Relaxed structures: Co2Te

In Co2Te, every Te atom was replaced by S or Se. Each began in the structure of Co2Te, and the atoms and the lattice relaxed within its symmetry.

Co2S (Cmcm), relaxed in rev-vdW-DF2 (VASP):
{"group": "Cmcm", "cell": {"a": 3.386, "b": 13.791, "c": 3.534}, "sites": [["Co", "4c", 0, 0.0585, 0.75], ["Co", "4c", 0, 0.4319, 0.75], ["S", "4c", 0, 0.3418, 0.25]]}

Co2Se (Cmcm), spin-polarized, relaxed in rev-vdW-DF2 (VASP):
{"group": "Cmcm", "cell": {"a": 3.506, "b": 14.631, "c": 3.551}, "sites": [["Co", "4c", 0, 0.0545, 0.75], ["Co", "4c", 0, 0.4429, 0.75], ["Se", "4c", 0, 0.3375, 0.25]]}

Co2Se (Cmcm), held on the lattice of Co2Te, spin-polarized, relaxed in rev-vdW-DF2 (VASP):
{"group": "Cmcm", "cell": {"a": 3.588, "b": 16.01, "c": 3.62}, "sites": [["Co", "4c", 0, 0.0486, 0.75], ["Co", "4c", 0, 0.4488, 0.75], ["Se", "4c", 0, 0.3541, 0.25]]}
